Relaxed structures from a DFT study of Si on F's site in MgF2 (P42/mnm)

They can include metastable forms and reference structures, such as a clean host or a free molecule. Learned potentials proposed many of the starting structures, and made any amorphous part.

A periodic cell (F51Mg26Si, atomic moments summing to 0.4 μB), relaxed in r2SCAN:
78
Lattice="9.2388 0 -3.0447 0 4.6194 -9.1341 4.6194 9.2388 0" pbc="T T T"
F 8.347 5.486 -10.716
Mg 6.949 6.901 -10.661
F 10.097 8.301 -10.691
F 10.166 12.931 -10.664
F 8.345 10.184 -10.627
Mg 11.547 11.517 -10.624
Mg 9.255 4.605 -9.169
F 10.677 5.996 -9.161
F 7.821 7.852 -9.162
Mg 4.722 4.548 -9.066
F 6.027 6.018 -9.145
Mg 9.248 9.222 -9.135
F 10.652 10.607 -9.13
F 6.155 10.669 -9.119
F 7.925 12.419 -9.089
F 12.41 12.494 -9.104
Mg 4.825 9.374 -9.01
F 3.37 8.22 -8.774
F 8.323 5.563 -7.684
F 5.564 3.667 -7.557
F 3.825 5.561 -7.584
Mg 6.943 6.948 -7.615
Mg 2.388 6.979 -7.596
F 10.115 8.288 -7.626
F 8.366 10.146 -7.608
F 12.9 10.105 -7.608
Mg 11.567 11.512 -7.596
Mg 6.996 11.561 -7.564
F 5.475 12.812 -7.572
F 5.635 8.385 -7.536
F 3.86 10.317 -7.531
Mg 9.135 4.674 -6.154
F 7.838 3.199 -6.078
F 3.236 3.261 -6.065
Mg 4.653 4.626 -6.072
F 6.067 5.998 -6.114
F 10.617 6.001 -6.124
F 7.848 7.847 -6.086
F 12.344 7.831 -6.107
F 3.21 7.885 -6.063
Mg 9.241 9.232 -6.092
F 6.097 10.61 -6.088
F 10.638 10.609 -6.092
Mg 4.647 9.263 -6.04
Mg 2.308 2.307 -4.554
Mg 6.923 2.256 -4.571
F 0.89 3.724 -4.567
F 5.584 3.7 -4.597
F 10.034 3.965 -4.604
F 3.791 5.589 -4.559
F 8.283 5.599 -4.592
Mg 2.306 6.918 -4.592
Mg 11.478 6.928 -4.591
Mg 6.907 6.957 -4.583
F 5.438 8.207 -4.576
F 10.106 8.306 -4.552
F 12.822 10.021 -4.554
F 8.384 10.176 -4.566
F 5.96 10.461 -3.353
F 3.299 3.333 -3.174
F 7.799 3.219 -3.053
Mg 4.754 4.644 -3.106
F 7.809 7.866 -3.053
F 5.961 1.416 -3.004
Mg 9.124 4.676 -3.034
F 6.154 5.933 -3.046
F 10.632 5.974 -3.029
F 12.374 7.742 -3.049
Mg 4.578 9.17 -3.031
Mg 9.223 9.228 -3.046
F 5.232 7.874 -1.644
F 5.496 3.72 -1.479
F 3.588 5.359 -1.525
Mg 6.965 6.972 -1.518
F 3.627 0.664 -1.409
Mg 2.612 3.536 -1.398
Si 1.908 1.244 -0.77
Mg 4.585 8.996 -0.043

A periodic cell (F51Mg26Si, charge -1, atomic moments summing to 0.9 μB), relaxed in r2SCAN:
78
Lattice="9.2388 0 -3.0447 0 4.6194 -9.1341 4.6194 9.2388 0" pbc="T T T"
Mg 6.877 6.895 -10.668
F 8.299 10.078 -10.74
F 10.123 12.949 -10.671
F 8.269 5.489 -10.638
F 10.129 8.308 -10.63
Mg 11.476 11.488 -10.63
Si 2.122 5.054 -9.297
F 7.796 7.823 -9.153
Mg 4.638 4.545 -9.079
Mg 9.219 4.602 -9.149
F 6.054 5.965 -9.114
F 10.667 5.984 -9.122
F 3.204 8 -9.135
Mg 4.655 9.29 -9.131
Mg 9.154 9.268 -9.135
F 6.065 10.631 -9.14
F 10.655 10.562 -9.106
F 12.362 12.47 -9.119
F 8.327 11.901 -9.027
F 8.341 5.53 -7.622
Mg 6.922 6.912 -7.6
Mg 11.537 6.936 -7.638
Mg 2.375 6.989 -7.59
F 5.533 8.328 -7.607
F 10.102 8.292 -7.644
F 3.731 10.182 -7.599
F 12.982 10.172 -7.616
Mg 6.962 11.543 -7.628
Mg 11.548 11.523 -7.608
F 5.59 3.721 -7.528
F 8.242 9.997 -7.517
F 5.287 12.686 -7.519
F 3.994 5.765 -7.426
F 7.851 3.208 -6.095
F 3.224 3.278 -6.124
Mg 9.234 4.609 -6.115
F 10.642 5.982 -6.13
F 7.858 7.802 -6.069
F 3.195 7.926 -6.056
F 12.342 7.89 -6.136
Mg 9.252 9.19 -6.091
Mg 4.643 9.256 -6.086
F 6.066 10.607 -6.085
F 10.642 10.61 -6.106
Mg 4.683 4.644 -6.037
F 6.135 5.979 -6.025
Mg 2.332 2.329 -4.621
Mg 6.955 2.3 -4.599
F 0.878 3.686 -4.596
F 10.163 3.711 -4.613
F 8.374 5.517 -4.571
F 3.785 5.614 -4.555
Mg 11.512 6.879 -4.61
F 5.538 8.304 -4.579
F 10.114 8.272 -4.578
F 12.921 10.112 -4.628
F 8.381 10.185 -4.604
F 5.548 3.688 -4.542
Mg 6.979 6.928 -4.534
F 3.19 3.393 -3.184
F 6.177 1.299 -3.132
F 1.444 1.42 -3.135
F 7.841 3.181 -3.06
Mg 9.243 4.55 -3.056
F 10.624 5.946 -3.052
Mg 4.639 9.227 -3.062
Mg 9.28 9.277 -3.071
Mg 4.678 4.685 -3.046
F 6.118 5.993 -3.045
F 12.268 7.769 -3.041
F 7.854 7.899 -3.045
Mg 13.576 9.101 -3.046
F 4.087 1.347 -1.798
F 5.203 8.002 -1.657
Mg 2.45 2.473 -1.638
F 5.53 3.723 -1.533
F 3.721 5.548 -1.54
Mg 6.996 7.021 -1.461

A periodic cell (F51Mg26Si, charge -2, atomic moments summing to 0.4 μB), relaxed in r2SCAN:
78
Lattice="9.2388 0 -3.0447 0 4.6194 -9.1341 4.6194 9.2388 0" pbc="T T T"
Mg 6.972 6.911 -10.672
F 8.331 10.216 -10.568
Mg 11.468 11.477 -10.601
F 10.13 12.953 -10.632
F 7.924 5.169 -10.441
F 10.37 8.614 -10.381
Mg 9.217 4.578 -9.141
Mg 4.595 4.672 -9.131
F 10.601 6.031 -9.127
F 5.943 6.097 -9.077
F 3.397 7.843 -9.05
F 7.901 7.812 -9.123
Mg 4.654 9.277 -9.09
Mg 9.216 9.307 -9.054
F 6.044 10.648 -9.121
F 12.515 12.301 -9.072
F 7.835 12.478 -9.108
F 10.532 10.769 -9.027
Mg 2.273 6.993 -7.651
F 5.566 3.791 -7.625
F 3.661 5.516 -7.595
F 8.266 5.464 -7.624
Mg 6.941 6.93 -7.614
F 5.627 8.408 -7.564
F 10.242 8.441 -7.61
F 3.693 10.118 -7.563
F 12.901 10.069 -7.6
Mg 6.915 11.561 -7.602
F 5.442 12.853 -7.605
F 8.274 10.127 -7.549
Mg 11.544 11.557 -7.55
F 10.44 6.259 -6.27
F 3.23 3.213 -6.124
F 7.929 3.198 -6.113
Mg 4.618 4.633 -6.103
Mg 9.299 4.64 -6.125
F 6.007 6.068 -6.081
F 3.331 7.763 -6.095
F 7.898 7.813 -6.107
Mg 4.637 9.234 -6.058
Mg 9.315 9.226 -6.064
F 6.009 10.653 -6.078
F 10.553 10.743 -6.087
F 10.802 4.275 -5.003
F 12.472 9.693 -4.822
F 5.586 3.71 -4.704
Mg 2.358 2.3 -4.588
F 0.973 3.731 -4.615
F 3.707 5.45 -4.556
F 8.37 5.521 -4.595
Mg 11.482 6.723 -4.639
Mg 2.344 6.929 -4.626
Mg 6.983 6.937 -4.574
F 5.592 8.346 -4.564
F 8.322 10.079 -4.592
Mg 7.117 2.312 -4.481
F 10.143 8.27 -4.537
Si 9.633 2.076 -3.25
F 3.466 3.098 -3.171
F 1.417 1.411 -3.135
Mg 4.82 4.535 -3.059
F 6.045 6.071 -3.065
F 3.315 7.625 -3.107
F 12.374 7.587 -3.051
F 5.992 1.432 -3.049
Mg 9.169 4.566 -2.981
F 10.528 6.004 -3.003
F 7.86 7.846 -3.029
Mg 13.58 9.041 -3.027
Mg 4.618 9.2 -3.019
Mg 9.262 9.249 -3.042
F 7.266 3.73 -2.91
Mg 2.454 2.534 -1.564
F 3.819 5.5 -1.552
F 3.717 0.931 -1.539
Mg 6.929 6.962 -1.514
F 5.465 8.239 -1.514
F 5.466 3.637 -1.384

A periodic cell (F127Mg64Si, charge -3), relaxed in r2SCAN:
192
Lattice="-9.2388 -9.2388 0 9.2388 -9.2388 0 0 -9.2388 12.1788" pbc="T T T"
Mg -4.278 -14.068 0.001
Mg -0.026 -13.838 0.003
F 1.333 -12.355 0.005
F -3.269 -12.334 0.001
F -5.995 -10.664 0.001
F 3.214 -10.667 0
F -1.378 -10.609 0.002
Mg 4.637 -9.269 0.001
Mg -4.676 -9.192 0
Mg 0.042 -9.232 0.001
F -3.217 -7.833 0.001
F 1.418 -7.811 0
F 5.971 -7.838 0.004
F -5.821 -6.058 0.001
F -1.362 -6.069 0.001
F 3.301 -6.045 0.002
Mg -4.578 -4.608 0.001
Mg 0.011 -4.647 0.002
F -3.197 -3.25 0.001
F 1.425 -3.281 0.002
F -1.366 -1.653 0.004
Mg -0.164 -0.177 0.006
Mg -2.079 -16.207 1.434
Mg 2.229 -16.037 1.524
F -5.469 -12.993 1.51
F 3.771 -12.917 1.539
Mg -6.879 -11.609 1.507
Mg -2.31 -11.523 1.518
F -8.34 -10.284 1.547
F 5.503 -10.227 1.531
F -3.696 -10.097 1.529
F 0.946 -10.105 1.53
F 3.698 -8.37 1.533
F -5.564 -8.325 1.536
F -0.901 -8.339 1.53
Mg -2.3 -6.944 1.528
Mg 2.373 -6.918 1.52
F 0.937 -5.551 1.524
F -3.631 -5.501 1.542
F -0.919 -3.799 1.543
F -0.882 -12.884 1.571
Mg 2.285 -11.598 1.551
Mg 6.948 -11.578 1.572
F -3.798 -14.935 1.727
F -1.393 -18.108 1.762
F 1.471 -14.243 1.905
Mg 0.01 -18.503 3.006
Mg 4.626 -13.88 3.044
F -3.221 -12.444 3.043
F -5.991 -10.668 3.039
Mg -4.648 -9.208 3.038
Mg 4.661 -9.244 3.036
F 1.404 -7.831 3.037
F -3.274 -17.06 3.128
F 3.39 -15.376 3.124
F -1.354 -15.24 3.104
Mg -4.622 -13.873 3.066
Mg 0.042 -13.812 3.067
F -7.8 -12.515 3.054
F 6.013 -12.485 3.086
F -1.39 -10.62 3.055
F 3.257 -10.649 3.065
Mg 0.031 -9.246 3.058
F -3.218 -7.829 3.06
F -1.362 -6.062 3.058
F 3.186 -6.014 3.095
Mg 0.022 -4.648 3.054
F 1.423 -17.111 3.163
F 1.267 -12.203 3.178
F 7.961 -10.866 3.151
Mg -2.305 -16.17 4.54
Mg -6.922 -11.55 4.547
F 0.935 -19.397 4.577
F -0.929 -17.608 4.572
F 3.723 -17.601 4.612
Mg 2.338 -16.172 4.574
F -3.693 -14.745 4.612
F 0.972 -14.73 4.608
F 5.579 -14.741 4.59
F -5.528 -12.952 4.583
F -0.927 -12.959 4.604
F 3.688 -12.963 4.567
F 8.317 -13.034 4.6
Mg -2.303 -11.551 4.551
Mg 6.946 -11.6 4.602
Mg 2.331 -11.497 4.604
F 5.561 -10.174 4.577
F -3.687 -10.138 4.553
F 0.96 -10.062 4.625
F 3.696 -8.374 4.582
F -0.91 -8.339 4.573
Mg 2.316 -6.959 4.573
Mg -2.296 -6.932 4.582
F 0.927 -5.548 4.579
F -1.382 -19.902 6.112
Mg -4.582 -18.493 6.082
Mg -0.002 -18.468 6.06
F -3.21 -17.079 6.094
F 1.391 -17.059 6.088
F -5.988 -15.277 6.073
F -1.365 -15.295 6.08
F 3.247 -15.279 6.106
Mg -9.216 -13.878 6.099
Mg -4.618 -13.858 6.099
Mg 0.023 -13.877 6.083
Mg 4.615 -13.859 6.082
F -7.835 -12.441 6.069
F -3.238 -12.442 6.069
F 1.401 -12.438 6.112
F 5.997 -12.444 6.111
F -5.972 -10.661 6.061
F -1.381 -10.658 6.069
F 3.265 -10.659 6.119
Mg -4.583 -9.252 6.098
Mg -0.002 -9.225 6.124
F -3.213 -7.837 6.088
F 1.392 -7.818 6.09
F -1.367 -6.055 6.099
F -0.929 -22.201 7.577
Mg -2.305 -20.793 7.63
Mg 2.334 -20.737 7.577
F -3.688 -19.381 7.628
F 0.963 -19.301 7.555
F -5.513 -17.599 7.566
F -0.909 -17.58 7.61
F 3.693 -17.616 7.599
Mg -6.897 -16.171 7.602
Mg -2.293 -16.172 7.599
Mg 2.313 -16.2 7.607
Mg 6.93 -16.166 7.64
F 0.924 -14.788 7.602
F -8.266 -14.732 7.574
F -3.655 -14.74 7.59
F 5.543 -14.741 7.568
F -5.546 -12.962 7.614
F -0.923 -13.034 7.58
F 3.707 -12.948 7.597
Mg -2.291 -11.597 7.578
Mg 2.313 -11.546 7.634
F -3.678 -10.172 7.603
F 0.934 -10.153 7.605
F -0.929 -8.362 7.612
F 1.262 -21.44 8.997
F -7.807 -17.11 9.012
F -1.274 -10.866 9.028
Mg 0.042 -23.055 9.118
F -3.222 -21.684 9.139
F -1.391 -19.859 9.125
F 3.255 -19.888 9.118
Mg 0.032 -18.488 9.124
Mg 4.659 -18.483 9.145
Mg -4.647 -18.448 9.141
F -3.216 -17.069 9.12
F 1.405 -17.073 9.144
F 5.96 -17.056 9.051
F -5.845 -15.372 9.052
F -1.361 -15.301 9.125
F 3.181 -15.251 9.083
F 7.876 -15.234 9.077
Mg -4.606 -13.877 9.137
Mg 0.021 -13.886 9.128
Mg 4.611 -13.871 9.115
F -3.222 -12.482 9.094
F 1.436 -12.513 9.128
F 3.245 -10.665 9.142
Mg 0.011 -9.255 9.183
F 1.484 -23.466 10.277
F 7.833 -18.113 10.419
F 5.43 -14.938 10.454
F 3.777 -22.155 10.641
F -0.877 -22.12 10.611
Mg 2.281 -20.849 10.629
F -5.56 -17.561 10.642
F 3.699 -17.608 10.649
Mg -7 -16.029 10.649
F -3.63 -14.741 10.639
F -0.918 -13.037 10.641
Mg -2.287 -11.572 10.61
F 0.895 -10.283 10.64
Mg -2.309 -20.762 10.662
F 5.501 -19.466 10.651
F -3.696 -19.337 10.65
F 0.944 -19.35 10.653
F -0.9 -17.579 10.651
Mg -2.299 -16.183 10.653
Mg 2.375 -16.156 10.659
Mg 7.15 -16.21 10.742
F 0.938 -14.79 10.657
F 3.767 -12.99 10.671
Mg 2.356 -11.606 10.675
Si 0.254 -25.535 12.165
F -2.209 -23.887 12.175

A periodic cell (F127Mg64Si, charge -1, atomic moments summing to 0.8 μB), relaxed in r2SCAN:
192
Lattice="-9.2388 -9.2388 0 9.2388 -9.2388 0 0 -9.2388 12.1788" pbc="T T T"
Si 0.744 -16.736 0.009
F -1.572 -15.137 0.001
Mg 0.113 -13.948 0.001
F -3.233 -12.46 0.001
F 5.973 -12.46 0
F 1.385 -12.408 0
F 3.218 -10.672 0.001
F -6.05 -10.638 0.001
F -1.397 -10.644 0.001
Mg 4.602 -9.274 0.001
Mg -4.645 -9.224 0.001
Mg -0.005 -9.244 0.001
F -3.221 -7.836 0.001
F 1.384 -7.836 0.001
F 5.942 -7.836 0
F -5.753 -6.022 0.001
F -1.397 -6.05 0.001
F 3.218 -6.034 0
Mg -4.563 -4.581 -0.001
Mg -0.023 -4.643 0.001
Mg 4.638 -4.648 0.001
F 1.392 -3.265 0.001
F -1.538 -1.644 0.002
Mg -0.235 -0.374 -0.001
Mg -2.331 -16.214 1.521
F -3.734 -14.786 1.543
F -5.531 -12.962 1.514
F -0.903 -12.963 1.514
Mg -6.939 -11.582 1.524
Mg -2.301 -11.569 1.511
Mg 2.291 -11.567 1.543
F -3.709 -10.156 1.518
F 5.499 -10.181 1.544
F 0.921 -10.13 1.524
F 3.677 -8.358 1.521
F -0.919 -8.343 1.529
Mg -2.312 -6.938 1.532
Mg 2.306 -6.936 1.521
F 0.904 -5.543 1.523
F -0.951 -3.769 1.54
Mg 2.475 -15.994 1.582
F 3.709 -12.961 1.555
Mg 6.875 -11.607 1.591
F -8.451 -10.346 1.577
F -5.48 -8.297 1.555
F -3.651 -5.485 1.568
F -1.313 -17.876 1.719
F 1.175 -14.448 1.718
Mg -0.011 -18.483 3.026
F -1.365 -15.284 3.023
Mg -4.625 -13.867 3.041
F -3.227 -12.459 3.036
F -1.391 -10.654 3.042
F -6.027 -10.645 3.031
Mg -4.622 -9.243 3.047
F 1.385 -7.838 3.041
F 3.214 -6.031 3.047
F 1.412 -17.065 3.102
F -3.333 -17.003 3.093
Mg -0.008 -13.806 3.077
Mg 4.638 -13.846 3.085
F -7.823 -12.51 3.062
F 5.988 -12.46 3.108
F 1.338 -12.335 3.122
F 7.859 -10.756 3.111
F 3.231 -10.644 3.058
Mg 0 -9.248 3.052
Mg 4.611 -9.236 3.051
F -3.219 -7.839 3.062
F -1.383 -6.049 3.06
Mg -0.005 -4.636 3.052
F 3.325 -15.271 3.165
F 0.911 -19.386 4.57
F -0.936 -17.588 4.574
F 3.708 -17.582 4.585
Mg -2.308 -16.164 4.552
Mg 2.299 -16.178 4.597
F -3.69 -14.74 4.568
F 0.929 -14.739 4.59
F 5.562 -14.747 4.606
F -0.942 -12.959 4.594
F 8.309 -12.989 4.585
F -5.536 -12.95 4.556
F 3.696 -12.945 4.595
Mg 6.931 -11.561 4.611
Mg -6.938 -11.547 4.553
Mg -2.321 -11.548 4.552
Mg 2.316 -11.518 4.596
F -3.704 -10.145 4.562
F 0.927 -10.11 4.592
F 5.537 -10.142 4.576
F 3.674 -8.358 4.581
F -0.924 -8.343 4.571
Mg -2.306 -6.932 4.581
Mg 2.303 -6.94 4.557
F 0.913 -5.539 4.57
F 1.387 -21.682 6.075
F -1.395 -19.888 6.117
Mg -4.613 -18.477 6.09
Mg -0.01 -18.474 6.078
F -3.229 -17.068 6.083
F 1.379 -17.068 6.104
F 6.011 -17.069 6.097
F -6.01 -15.27 6.065
F -1.38 -15.28 6.076
F 3.228 -15.271 6.115
Mg -4.626 -13.855 6.073
Mg 0.006 -13.865 6.096
Mg 4.611 -13.857 6.106
F -3.244 -12.441 6.067
F 1.389 -12.444 6.105
F 5.994 -12.443 6.113
F -6.006 -10.642 6.065
F -1.394 -10.647 6.064
F 3.234 -10.644 6.115
Mg -4.613 -9.238 6.089
Mg -0.008 -9.235 6.103
F 1.379 -7.827 6.076
F -1.381 -6.042 6.103
Mg 0.005 -4.627 6.085
F -0.944 -22.2 7.587
Mg -2.322 -20.789 7.628
Mg 2.316 -20.757 7.582
F -3.704 -19.384 7.618
F 0.926 -19.349 7.588
F -5.531 -17.583 7.595
F -0.925 -17.581 7.61
F 3.675 -17.596 7.599
Mg -6.938 -16.177 7.582
Mg -2.306 -16.168 7.598
Mg 2.301 -16.18 7.622
Mg 6.932 -16.165 7.628
F 0.913 -14.779 7.611
F -8.31 -14.739 7.59
F -3.675 -14.743 7.573
F 5.549 -14.742 7.611
F -0.93 -12.988 7.595
F 3.703 -12.951 7.625
F -5.542 -12.943 7.584
Mg -2.307 -11.56 7.569
Mg 2.302 -11.548 7.627
F -3.702 -10.142 7.603
F 0.912 -10.146 7.611
F -0.935 -8.348 7.607
F -5.911 -15.268 9.011
Mg -0.007 -23.045 9.104
F -3.227 -21.7 9.145
F 1.338 -21.573 9.056
F -1.391 -19.894 9.139
F 3.229 -19.881 9.121
Mg -4.62 -18.482 9.133
Mg -0.001 -18.486 9.128
Mg 4.611 -18.475 9.129
F -7.825 -17.063 9.078
F -3.22 -17.076 9.117
F 1.386 -17.078 9.14
F 5.906 -17.004 9.086
F -1.383 -15.287 9.121
F 3.214 -15.271 9.133
Mg -0.005 -13.874 9.128
Mg 4.614 -13.869 9.14
Mg -4.599 -13.843 9.095
F -3.25 -12.457 9.072
F 1.418 -12.51 9.118
F -1.378 -10.756 9.069
F 7.876 -15.284 9.157
F 3.213 -10.645 9.15
Mg -0.009 -9.244 9.155
F 1.178 -23.685 10.461
F 7.924 -17.883 10.463
F 3.71 -22.197 10.624
Mg 2.291 -20.805 10.636
F 5.498 -19.42 10.636
F -5.479 -17.536 10.625
Mg -2.312 -16.176 10.649
Mg -6.758 -15.992 10.595
F 5.506 -14.787 10.638
F -3.65 -14.723 10.611
F -0.949 -13.007 10.642
Mg -2.363 -11.606 10.59
F 0.788 -10.347 10.603
F -0.903 -22.202 10.667
Mg -2.301 -20.808 10.669
F -3.708 -19.395 10.662
F 0.92 -19.368 10.656
F -0.92 -17.582 10.651
F 3.677 -17.596 10.66
Mg 2.306 -16.176 10.66
Mg 6.91 -16.217 10.659
F 0.904 -14.781 10.657
F 3.708 -12.963 10.667
Mg 2.301 -11.582 10.657

A periodic cell (F127Mg64Si, charge +1), relaxed in r2SCAN:
192
Lattice="-9.2388 -9.2388 0 9.2388 -9.2388 0 0 -9.2388 12.1788" pbc="T T T"
F -1.427 -15.347 -0.001
F -3.213 -12.465 -0.001
F 1.403 -12.506 -0.001
F 5.962 -12.506 -0.001
F -1.36 -10.678 -0.001
F 3.225 -10.692 0
Mg 4.538 -9.278 -0.001
Mg -4.553 -9.238 0
Mg 0.016 -9.25 -0.001
Mg 7.791 -8.944 0
Si -8.252 -8.789 0
F 1.418 -7.842 -0.001
Mg -4.624 -4.652 -0.001
F -8.06 -9.959 1.417
Mg 2.423 -16.165 1.545
F 0.914 -14.844 1.51
F -3.749 -14.713 1.508
F -5.537 -12.962 1.538
F -0.907 -13.015 1.515
F 3.706 -12.982 1.529
Mg -6.855 -11.567 1.528
Mg -2.281 -11.571 1.522
Mg 2.307 -11.582 1.525
F -3.663 -10.166 1.523
F 0.934 -10.164 1.516
F 5.587 -10.116 1.496
F -0.89 -8.341 1.515
F 3.721 -8.335 1.506
Mg -2.28 -6.933 1.522
Mg 2.316 -6.925 1.523
F -3.703 -5.542 1.53
F 0.951 -5.502 1.517
F -0.917 -3.753 1.517
Mg -2.393 -16.013 1.649
Mg 6.881 -11.669 1.553
F -5.429 -8.321 1.559
F -1.267 -17.58 1.839
F 1.382 -17.075 3.014
F -3.213 -12.466 3.044
F 1.412 -12.479 3.04
F -7.861 -12.392 3.014
F -1.367 -10.666 3.039
F 3.249 -10.654 3.021
F 7.901 -10.712 3.004
Mg 0.016 -9.246 3.035
F -3.182 -7.846 3.045
F 1.413 -7.841 3.035
F -1.371 -6.019 3.036
F 3.239 -6.028 3.045
Mg 0.023 -4.618 3.045
Mg -0.037 -18.459 3.087
F -3.36 -16.951 3.107
F 3.234 -15.266 3.073
F -1.415 -15.211 3.114
Mg 0.029 -13.872 3.059
Mg 4.624 -13.876 3.059
Mg -4.633 -13.842 3.079
F 5.999 -12.467 3.08
F -5.978 -10.652 3.05
Mg -4.557 -9.262 3.059
Mg 4.615 -9.226 3.056
F 5.571 -10.127 4.545
F 0.921 -19.363 4.553
F -0.936 -17.573 4.603
F 3.713 -17.591 4.554
Mg -2.327 -16.157 4.621
Mg 2.317 -16.19 4.579
F 0.93 -14.78 4.572
F 5.544 -14.77 4.567
F -3.7 -14.734 4.587
F 3.707 -12.956 4.563
F 8.343 -12.953 4.561
F -5.549 -12.945 4.576
F -0.883 -12.95 4.572
Mg -2.286 -11.563 4.567
Mg 6.954 -11.55 4.577
Mg -6.925 -11.533 4.573
Mg 2.325 -11.549 4.56
F -3.675 -10.158 4.582
F 0.933 -10.151 4.554
F 3.687 -8.361 4.582
F -0.897 -8.336 4.552
Mg -2.287 -6.926 4.551
Mg 2.32 -6.934 4.566
F 0.942 -5.515 4.557
F 1.402 -21.682 6.087
F -1.371 -19.889 6.089
Mg -4.605 -18.486 6.09
Mg 0.007 -18.479 6.111
F -3.226 -17.073 6.117
F 1.397 -17.079 6.09
F -6.004 -15.271 6.089
F -1.379 -15.258 6.109
F 3.234 -15.271 6.087
Mg -9.219 -13.86 6.082
Mg -4.62 -13.851 6.098
Mg 0.02 -13.86 6.094
Mg 4.62 -13.852 6.078
F -3.215 -12.451 6.092
F 6.024 -12.451 6.082
F 1.403 -12.444 6.088
F -1.37 -10.651 6.088
F -6.001 -10.645 6.093
F 3.239 -10.647 6.08
Mg -4.605 -9.246 6.086
Mg 0.009 -9.241 6.065
F -3.225 -7.833 6.06
F 1.399 -7.842 6.084
F -1.379 -6.019 6.066
F -0.883 -22.191 7.604
Mg -2.287 -20.804 7.609
Mg 2.323 -20.788 7.614
F -3.675 -19.4 7.594
F 0.933 -19.389 7.622
F -5.527 -17.592 7.621
F -0.897 -17.574 7.625
F 3.686 -17.6 7.593
Mg -6.922 -16.191 7.596
Mg -2.289 -16.165 7.625
Mg 2.319 -16.173 7.61
Mg 6.915 -16.157 7.556
F -8.311 -14.782 7.604
F -3.694 -14.768 7.608
F 0.943 -14.753 7.619
F 5.539 -14.736 7.588
F -5.532 -12.954 7.612
F -0.898 -12.954 7.614
F 3.689 -12.947 7.6
Mg -2.286 -11.551 7.599
Mg 2.316 -11.533 7.601
F -3.668 -10.127 7.63
F 0.921 -10.127 7.621
F -0.935 -8.336 7.574
Mg 0.029 -23.11 9.119
F -3.212 -21.706 9.133
F 1.412 -21.717 9.137
F -1.368 -19.905 9.137
Mg -4.556 -18.501 9.114
Mg 0.015 -18.485 9.142
Mg 4.613 -18.466 9.119
F -3.182 -17.085 9.13
F 1.412 -17.079 9.14
F 5.879 -16.954 9.067
F -6.007 -15.266 9.103
F -1.371 -15.257 9.138
F 3.24 -15.27 9.131
F 7.824 -15.211 9.064
Mg -4.616 -13.876 9.116
Mg 0.021 -13.856 9.131
Mg 4.607 -13.844 9.096
F -3.241 -12.467 9.095
F 3.26 -10.652 9.127
Mg -0.034 -9.222 9.091
F 3.246 -19.894 9.154
F -7.855 -17.076 9.162
F 1.377 -12.392 9.159
F -1.338 -10.713 9.172
F 7.973 -17.582 10.338
Mg 6.846 -16.015 10.526
F 3.707 -22.22 10.647
F -5.426 -17.561 10.617
Mg -6.815 -16.168 10.631
F -3.704 -14.78 10.645
F 3.7 -12.963 10.637
Mg -2.36 -11.669 10.622
Mg 2.382 -11.568 10.648
F 0.915 -24.086 10.669
F -0.907 -22.253 10.663
Mg -2.282 -20.809 10.653
Mg 2.307 -20.821 10.653
F -3.664 -19.403 10.653
F 0.934 -19.403 10.661
F 5.585 -19.357 10.678
F -0.891 -17.581 10.661
F 3.721 -17.575 10.67
Mg -2.28 -16.17 10.652
Mg 2.316 -16.165 10.653
F 0.952 -14.741 10.655
F 5.49 -14.714 10.668
F -0.918 -12.991 10.658
F 1.174 -9.959 10.758
Mg -4.654 -23.052 12.177
Mg 0.012 -23.149 12.177
F -5.93 -19.916 12.176
F 6.103 -17.153 12.175
F -3.183 -17.072 12.176
F -6.009 -15.264 12.177
F -1.37 -15.264 12.177
F 3.241 -15.264 12.177
Mg 0.024 -13.861 12.175
F 1.4 -12.399 12.177
F -1.521 -10.809 12.177
